Trigonal Sn5Si3 from first principles

This crystal was modelled from Ge5Si3 (P3m1; itself made from Ge by substitution) by replacing Ge by Sn.

GPAW relaxed the cell in PBEsol, with GPAW's PBE PAW data sets, plane waves to 550 eV, Gaussian smearing of 0.1 eV. A copy was also relaxed with the machine-learned potential PET-OMAD-S.

Computing times, on virtual CPUs of a shared server
Method | k-points | One run
PBEsol (GPAW) | 9×9×3 | 2.3 min on 4 CPUs
r2SCAN (VASP) | 9×9×3 | not given
PET-OMAD-S | n/a | under 1 s on 1 CPU
One run is the wall time to compute the 8-atom cell from scratch, at fixed geometry with those k-points, plus any analysis of its bands, orbitals and charges, which differs between methods.

The density of states is a broadened average over interpolated bands, and can be 20% or more from the value at the Fermi level itself.

data_Sn5Si3
_symmetry_space_group_name_H-M 'P3m1'
_symmetry_Int_Tables_number 156
_cell_length_a 4.297
_cell_length_b 4.297
_cell_length_c 14.278
_cell_angle_alpha 90
_cell_angle_beta 90
_cell_angle_gamma 120
loop_
_atom_site_label
_atom_site_fract_x
_atom_site_fract_y
_atom_site_fract_z
Si1 0 0 0.0721
Si2 0 0 0.9076
Si3 0.3333 0.6667 0.8673
Sn1 0 0 0.6029
Sn2 0 0 0.4086
Sn3 0.3333 0.6667 0.6848
Sn4 0.6667 0.3333 0.3272
Sn5 0.6667 0.3333 0.1295

At 0 K, PET-OMAD-S finds a vibration that is very soft or unstable. In PBEsol it is unstable against its elements.

Method | Formation energy (eV/atom) | Volume per atom (Å³) | Bulk modulus (GPa) | Density of states at E_F (states/eV per atom)
PBEsol | 0.159 | 28.54 | n/a | 0.16
PET-OMAD-S | 0.150 | 28.62 | 51 | n/a

It has no band gap in PBEsol, and the states at the Fermi level are mainly Sn p, Si s and Si p.